Computed properties of TaZrVN3 (P-6)

TaZrVN3 was derived from TaNbVN3 (P-6; itself made from TaN by substitution) by replacing Nb by Zr.

How was it computed?
The geometry is from r2SCAN (our DFT code, 500 eV cutoff) under symmetry constraints. Values from PBEsol (our DFT code) follow a separate relaxation.

Computing times, on virtual CPUs of a shared AMD EPYC server
Method | k-points | One run
r2SCAN (our DFT code) | 9×9×14 | 62 s on 1 CPU
PBEsol (our DFT code) | 9×9×14 | 42 s on 1 CPU
r2SCAN+SOC (our DFT code) | 9×9×14 | 2 min on 1 CPU
HSE06 (our DFT code) | 7×7×11 | 60 s on 4 CPUs
RPA@r2SCAN (VASP) | n/a | not given
PBEsol+DMFT (w2dynamics) | 18×12×12 | not given
One run is the wall time to compute the 6-atom cell from scratch, at fixed geometry with those k-points, plus any analysis of its bands, orbitals and charges, which differs between methods. The RPA's time for a cell covers about twenty starts of its program, on the primitive cell and several k-meshes, which count as one run. DMFT's k-points and times are for primitive cells, which can have fewer atoms, and one run covers its bands and all the iterations of its loop.

The plasma energy is the unscreened one, from the bands' slopes on the Fermi surface, which was sampled on a fine grid of its own, and not on the k-mesh. It is not the plasmon's energy, which is shifted by transitions between bands. Among metals that have been measured, Drude fits to optical data mostly come within 10% of such values for simple and noble metals. They are up to about 40% lower for transition metals and their compounds, and lower still for strongly correlated ones. The mean over directions is a root mean square. Spin-orbit coupling can matter with Ta: in tests on metals with 5d elements, it lowered the plasma energy by 5% typically and 17% at most. The resistivity is only the part that phonons cause in a perfect, ordered crystal, by the Boltzmann equation with harmonic phonons and no thermal expansion. In tests, half of 74 compounds measured 1.1 to 2 times r2SCAN's value, or 1.2 to 2.1 times PBEsol's, in part from their defects. A quarter measured more, carbides often several times as much, and a few about a third less than was computed. Spin-orbit coupling is left out, and can matter with Ta: in tests with Ta, W, Re, Ir and Pt, leaving it out put the resistivity 4 to 36% low. The mean over directions is the inverse of the mean conductivity, and is near a polycrystal's value.

Where are the atoms?
The crystal is hexagonal (P-6). Its primitive cell in fractional coordinates:
a, b, c = 5.17, 5.17, 2.863 Å; α, β, γ = 90°, 90°, 120°
N 0.4075 0.9945 0
N 0.587 0.5925 0
N 0.0055 0.413 0
V 0.3333 0.6667 0.5
Zr 0 0 0
Ta 0.6667 0.3333 0.5

What is known of its stability?
At 0 K, r2SCAN finds no imaginary vibration in a supercell of 120 atoms, though the machine-learned potential SevenNet-0 finds it unstable, with imaginary vibration in a supercell of 48 atoms (down to 47i cm⁻¹). The RPA's numerical error is about 5 meV per atom in a crystal with a clear gap and 15 in one without, or at times three times that, so it doesn't resolve smaller differences. In RPA@r2SCAN (VASP), at the r2SCAN geometry, this crystal's formation energy from the elements is −1.154 eV/atom.

What does the calculation predict?
Property | Method and value
Formation energy (eV/atom) | r2SCAN gives −1.282, PBEsol gives −1.282
Volume per atom (Å³) | r2SCAN gives 11.05, PBEsol gives 10.84
Resistivity from phonons at 300 K (mean over directions), in μΩ cm | r2SCAN gives 56.0, PBEsol gives 43.6
Drude plasma energy (mean over directions), in eV | r2SCAN gives 3.19, PBEsol gives 3.19

It has no band gap in r2SCAN. It has none in HSE06 either. Dynamical mean-field theory (PBEsol+DMFT in w2dynamics; U = 5.8 eV and J = 0.64 eV on V d; a static U of 6 eV on N p) describes the paramagnet at 600 K. Such results depend on U and J, and some true Mott insulators stay metals. The paramagnet is a Fermi liquid. It has a mass enhancement of 1.2 and no large unscreened d moment.